Relaxed structures: ZrNi2Zn3

One point defect at a time was put into ZrNi2Zn3: Ni-on-Zn antisite; Zr-on-Zn antisite; Zr vacancy. The perfect cell has 36 atoms. Its lattice was held, and the atoms relaxed.

A neutral Ni-on-Zn antisite in ZrNi2Zn3 (P6/mmm), 36-atom cell, relaxed in r2SCAN:
{"group": "Cmmm", "cell": {"a": 8.453, "b": 14.641, "c": 8.134}, "sites": [["Ni", "2d", 0, 0, 0.5], ["Ni", "8o", 0.1647, 0, 0.2505], ["Ni", "16r", 0.1665, 0.3332, 0.2509], ["Zn", "2a", 0, 0, 0], ["Zn", "4e", 0.25, 0.25, 0], ["Zn", "4f", 0.25, 0.25, 0.5], ["Zn", "4i", 0, 0.333, 0], ["Zn", "4j", 0, 0.3374, 0.5], ["Zn", "8p", 0.2499, 0.4168, 0], ["Zn", "8q", 0.2423, 0.0832, 0.5], ["Zr", "4l", 0, 0.5, 0.248], ["Zr", "8n", 0, 0.1646, 0.2502]]}

A neutral Ni-on-Zn antisite in ZrNi2Zn3 (P6/mmm), 36-atom cell, relaxed in PBEsol:
{"group": "Cmmm", "cell": {"a": 8.407, "b": 14.562, "c": 8.108}, "sites": [["Ni", "2c", 0, 0.5, 0.5], ["Ni", "8o", 0.1647, 0.5, 0.2504], ["Ni", "16r", 0.1663, 0.1668, 0.2505], ["Zn", "2b", 0, 0.5, 0], ["Zn", "4e", 0.25, 0.25, 0], ["Zn", "4f", 0.25, 0.25, 0.5], ["Zn", "4i", 0, 0.167, 0], ["Zn", "4j", 0, 0.1628, 0.5], ["Zn", "8p", 0.2499, 0.4167, 0], ["Zn", "8q", 0.2428, 0.4168, 0.5], ["Zr", "4k", 0, 0, 0.2499], ["Zr", "8n", 0, 0.3355, 0.2536]]}

A neutral Zr-on-Zn antisite in ZrNi2Zn3 (P6/mmm), 36-atom cell, relaxed in r2SCAN (doubtful: the cell, or its vacuum, may be too small for this result):
{"group": "Amm2", "cell": {"a": 8.134, "b": 8.453, "c": 14.641}, "sites": [["Ni", "8f", 0.2542, 0.1669, 0.5005], ["Ni", "8f", 0.2556, 0.171, 0.8344], ["Ni", "8f", 0.2574, 0.1691, 0.1682], ["Zn", "2a", 0, 0, 0.1678], ["Zn", "2a", 0, 0, 0.5002], ["Zn", "2a", 0, 0, 0.8335], ["Zn", "2b", 0.5, 0, 0.1248], ["Zn", "2b", 0.5, 0, 0.4627], ["Zn", "4d", 0, 0.2458, 0.083], ["Zn", "4d", 0, 0.2491, 0.9181], ["Zn", "4d", 0, 0.2498, 0.75], ["Zn", "4e", 0.5, 0.1642, 0.2755], ["Zn", "4e", 0.5, 0.1836, 0.6084], ["Zn", "4e", 0.5, 0.201, 0.9418], ["Zr", "2b", 0.5, 0, 0.7916], ["Zr", "4c", 0.2077, 0, 0.66], ["Zr", "4c", 0.2147, 0, 0.3364], ["Zr", "4c", 0.2246, 0, 0.0001]]}

A neutral Zr-on-Zn antisite in ZrNi2Zn3 (P6/mmm), 36-atom cell, relaxed in PBEsol (doubtful: the cell, or its vacuum, may be too small for this result):
{"group": "Amm2", "cell": {"a": 8.108, "b": 8.407, "c": 14.562}, "sites": [["Ni", "8f", 0.2553, 0.1662, 0.4997], ["Ni", "8f", 0.2569, 0.1716, 0.1653], ["Ni", "8f", 0.2589, 0.1697, 0.8319], ["Zn", "2a", 0, 0, 0.1664], ["Zn", "2a", 0, 0, 0.4998], ["Zn", "2a", 0, 0, 0.8324], ["Zn", "2b", 0.5, 0, 0.544], ["Zn", "2b", 0.5, 0, 0.8787], ["Zn", "4d", 0, 0.246, 0.9169], ["Zn", "4d", 0, 0.2491, 0.0819], ["Zn", "4d", 0, 0.2497, 0.25], ["Zn", "4e", 0.5, 0.1623, 0.723], ["Zn", "4e", 0.5, 0.1764, 0.3913], ["Zn", "4e", 0.5, 0.1927, 0.0547], ["Zr", "2b", 0.5, 0, 0.2097], ["Zr", "4c", 0.2052, 0, 0.3391], ["Zr", "4c", 0.2119, 0, 0.6643], ["Zr", "4c", 0.2199, 0, 0.9998]]}

A neutral Zr vacancy in ZrNi2Zn3 (P6/mmm), 36-atom cell, relaxed in r2SCAN:
{"group": "P6/mmm", "cell": {"a": 8.453, "c": 8.134}, "sites": [["Ni", "6j", 0, 0.3428, 0], ["Ni", "6k", 0, 0.3274, 0.5], ["Zn", "6i", 0, 0.5, 0.2556], ["Zn", "12o", 0.1674, 0.3348, 0.2449], ["Zr", "1b", 0, 0, 0.5], ["Zr", "2c", "1/3", "2/3", 0], ["Zr", "2d", "1/3", "2/3", 0.5]]}

A neutral Zr vacancy in ZrNi2Zn3 (P6/mmm), 36-atom cell, relaxed in PBEsol:
{"group": "P6/mmm", "cell": {"a": 8.407, "c": 8.108}, "sites": [["Ni", "6j", 0, 0.3437, 0], ["Ni", "6k", 0, 0.3276, 0.5], ["Zn", "6i", 0, 0.5, 0.2561], ["Zn", "12o", 0.1672, 0.3343, 0.2448], ["Zr", "1b", 0, 0, 0.5], ["Zr", "2c", "1/3", "2/3", 0], ["Zr", "2d", "1/3", "2/3", 0.5]]}
